Relaxed structures: Nb3FeS6

In Nb3FeS6, one Fe atom in 4 was replaced by Cr, Zn or In. All runs used one cell of 40 atoms, in which the atoms and the lattice relaxed.

Nb3FeS6 (P6322), spin-polarized, relaxed in r2SCAN (doubtful: the run may have ended in a false, metastable or unconverged electronic or spin state):
{"group": "P6_322", "cell": {"a": 5.77, "c": 11.757}, "sites": [["Fe", "2d", "1/3", "2/3", 0.75], ["Nb", "2a", 0, 0, 0], ["Nb", "4f", "1/3", "2/3", 0.0054], ["S", "12i", 0.0081, 0.3389, 0.8668]]}

Cr substituting for Fe in Nb3FeS6 (P6322), 1 in 4, spin-polarized, relaxed in r2SCAN (doubtful: the run may have ended in a false, metastable or unconverged electronic or spin state):
{"group": "P312", "cell": {"a": 5.774, "c": 23.741}, "sites": [["Cr", "1c", "1/3", "2/3", 0], ["Fe", "1d", "1/3", "2/3", 0.5], ["Fe", "2i", "2/3", "1/3", 0.2523], ["Nb", "2g", 0, 0, 0.1292], ["Nb", "2g", 0, 0, 0.3762], ["Nb", "2h", "1/3", "2/3", 0.1309], ["Nb", "2h", "1/3", "2/3", 0.3735], ["Nb", "2i", "2/3", "1/3", 0.1264], ["Nb", "2i", "2/3", "1/3", 0.3789], ["S", "6l", 0.0045, 0.335, 0.0623], ["S", "6l", 0.008, 0.3389, 0.5578], ["S", "6l", 0.3388, 0.007, 0.1945], ["S", "6l", 0.3388, 0.008, 0.6898]]}

Cr substituting for Fe in Nb3FeS6 (P6322), 1 in 4, spin-polarized, relaxed in PBEsol:
{"group": "P312", "cell": {"a": 5.69, "c": 23.04}, "sites": [["Cr", "1c", "1/3", "2/3", 0], ["Fe", "1d", "1/3", "2/3", 0.5], ["Fe", "2i", "2/3", "1/3", 0.2526], ["Nb", "2g", 0, 0, 0.1298], ["Nb", "2g", 0, 0, 0.3765], ["Nb", "2h", "1/3", "2/3", 0.1309], ["Nb", "2h", "1/3", "2/3", 0.3743], ["Nb", "2i", "2/3", "1/3", 0.1275], ["Nb", "2i", "2/3", "1/3", 0.3786], ["S", "6l", 0.0015, 0.3322, 0.0607], ["S", "6l", 0.0054, 0.3369, 0.5554], ["S", "6l", 0.3368, 0.0055, 0.6917], ["S", "6l", 0.337, 0.0044, 0.1972]]}

Zn substituting for Fe in Nb3FeS6 (P6322), 1 in 4, spin-polarized, relaxed in r2SCAN (doubtful: the run may have ended in a false, metastable or unconverged electronic or spin state):
{"group": "P312", "cell": {"a": 5.782, "c": 23.822}, "sites": [["Fe", "1d", "1/3", "2/3", 0.5], ["Fe", "2i", "2/3", "1/3", 0.2538], ["Nb", "2g", 0, 0, 0.1329], ["Nb", "2g", 0, 0, 0.3767], ["Nb", "2h", "1/3", "2/3", 0.1336], ["Nb", "2h", "1/3", "2/3", 0.374], ["Nb", "2i", "2/3", "1/3", 0.1297], ["Nb", "2i", "2/3", "1/3", 0.3793], ["S", "6l", 0.0007, 0.3304, 0.0658], ["S", "6l", 0.0083, 0.3391, 0.5577], ["S", "6l", 0.3392, 0.0085, 0.689], ["S", "6l", 0.3396, 0.0063, 0.1971], ["Zn", "1c", "1/3", "2/3", 0]]}

Zn substituting for Fe in Nb3FeS6 (P6322), 1 in 4, spin-polarized, relaxed in PBEsol:
{"group": "P312", "cell": {"a": 5.702, "c": 23.241}, "sites": [["Fe", "1d", "1/3", "2/3", 0.5], ["Fe", "2i", "2/3", "1/3", 0.2551], ["Nb", "2g", 0, 0, 0.1349], ["Nb", "2g", 0, 0, 0.3776], ["Nb", "2h", "1/3", "2/3", 0.1352], ["Nb", "2h", "1/3", "2/3", 0.3754], ["Nb", "2i", "2/3", "1/3", 0.1322], ["Nb", "2i", "2/3", "1/3", 0.3796], ["S", "6l", 0.0057, 0.3373, 0.5551], ["S", "6l", 0.3297, 0.0021, 0.066], ["S", "6l", 0.337, 0.0059, 0.6899], ["S", "6l", 0.3374, 0.0037, 0.2006], ["Zn", "1c", "1/3", "2/3", 0]]}

In substituting for Fe in Nb3FeS6 (P6322), 1 in 4, spin-polarized, relaxed in r2SCAN (doubtful: the run may have ended in a false, metastable or unconverged electronic or spin state):
{"group": "P312", "cell": {"a": 5.775, "c": 25.251}, "sites": [["Fe", "1d", "1/3", "2/3", 0.5], ["Fe", "2i", "2/3", "1/3", 0.2677], ["In", "1c", "1/3", "2/3", 0], ["Nb", "2g", 0, 0, 0.1529], ["Nb", "2g", 0, 0, 0.3839], ["Nb", "2h", "1/3", "2/3", 0.1535], ["Nb", "2h", "1/3", "2/3", 0.3813], ["Nb", "2i", "2/3", "1/3", 0.1497], ["Nb", "2i", "2/3", "1/3", 0.3863], ["S", "6l", 0.0048, 0.3344, 0.09], ["S", "6l", 0.0084, 0.3394, 0.5542], ["S", "6l", 0.3389, 0.0084, 0.6782], ["S", "6l", 0.3403, 0.0074, 0.2137]]}

In substituting for Fe in Nb3FeS6 (P6322), 1 in 4, spin-polarized, relaxed in PBEsol:
{"group": "P312", "cell": {"a": 5.695, "c": 24.703}, "sites": [["Fe", "1d", "1/3", "2/3", 0.5], ["Fe", "2i", "2/3", "1/3", 0.2699], ["In", "1c", "1/3", "2/3", 0], ["Nb", "2g", 0, 0, 0.1566], ["Nb", "2g", 0, 0, 0.3847], ["Nb", "2h", "1/3", "2/3", 0.1568], ["Nb", "2h", "1/3", "2/3", 0.3826], ["Nb", "2i", "2/3", "1/3", 0.1542], ["Nb", "2i", "2/3", "1/3", 0.3865], ["S", "6l", 0.0039, 0.3336, 0.0921], ["S", "6l", 0.0057, 0.3373, 0.5519], ["S", "6l", 0.3365, 0.0053, 0.6788], ["S", "6l", 0.3373, 0.0041, 0.2185]]}
